Crystal record: Y3RhPd2InSn2 (Amm2)

The starting structure is a calculated one from the Open Quantum Materials Database.

The geometry is from r2SCAN (our DFT code, 500 eV cutoff) under symmetry constraints. Single-point runs followed with the hybrid HSE06 (our DFT code). Values from PBEsol (our DFT code) and the machine-learned potential SevenNet-0 follow a separate relaxation.

Computing times, on virtual CPUs of a shared AMD EPYC server
Method | k-points | One run
r2SCAN (our DFT code) | 8×5×5 | 2.1 min on 1 CPU
r2SCAN (VASP) | 8×5×5 | not given
PBEsol (our DFT code) | 8×5×5 | 81 s on 1 CPU
r2SCAN (our DFT code, second run) | 8×5×5 | 74 s on 1 CPU
HSE06 (our DFT code) | 8×5×5 | 97 s on 8 CPUs
SevenNet-0 | n/a | under 1 s on 1 CPU
PBEsol+DMFT (w2dynamics) | 10×6×6 | not given
One run is the wall time to compute the 9-atom cell from scratch, at fixed geometry with those k-points, plus any analysis of its bands, orbitals and charges, which differs between methods. DMFT's k-points and times are for primitive cells, which can have fewer atoms, and one run covers its bands and all the iterations of its loop.

HSE06 tends to make a metal's bands too wide and its moments too large, so a GGA is often nearer to measurement. The density of states is a broadened average over interpolated bands, and can be 20% or more from the value at the Fermi level itself.

Property | r2SCAN | HSE06 | PBEsol | SevenNet-0
Formation energy (eV/atom) | −0.973 | n/a | −0.941 | −0.918
Volume per atom (Å³) | 21.42 | n/a | 20.82 | 22.02
Bulk modulus (GPa) | n/a | n/a | 107 | 91
Density of states at E_F (states/eV per atom) | 0.48 | 0.38 | 0.54 | n/a
Highest phonon at Γ (cm⁻¹) | n/a | n/a | 187 | 169

It has no band gap in r2SCAN. It has none in HSE06 either. Dynamical mean-field theory (PBEsol+DMFT in w2dynamics; U = 4.5 eV and J = 0.67 eV on Rh d) describes the paramagnet at 600 K. Such results depend on U and J. The paramagnet is a Fermi liquid. It has a mass enhancement of 1.0 and no large unscreened d moment.

At 0 K, PBEsol finds no imaginary vibration at the zone centre.

The crystal is orthorhombic (Amm2). Its primitive cell in JSON:
{"lattice_angstrom": [[-3.7382, 0.0, 0.0], [0.0, 6.698, -3.8498], [0.0, -6.698, -3.8498]], "species": ["Y", "Y", "Y", "Rh", "Pd", "Pd", "In", "Sn", "Sn"], "fractional": [[0.0, 0.9956, 0.9956], [0.0, 0.59, 0.1921], [0.0, 0.1921, 0.59], [0.0, 0.6023, 0.6023], [0.5, 0.2586, 0.9233], [0.5, 0.9233, 0.2586], [0.5, 0.3302, 0.3302], [0.5, 0.8525, 0.5908], [0.5, 0.5908, 0.8525]]}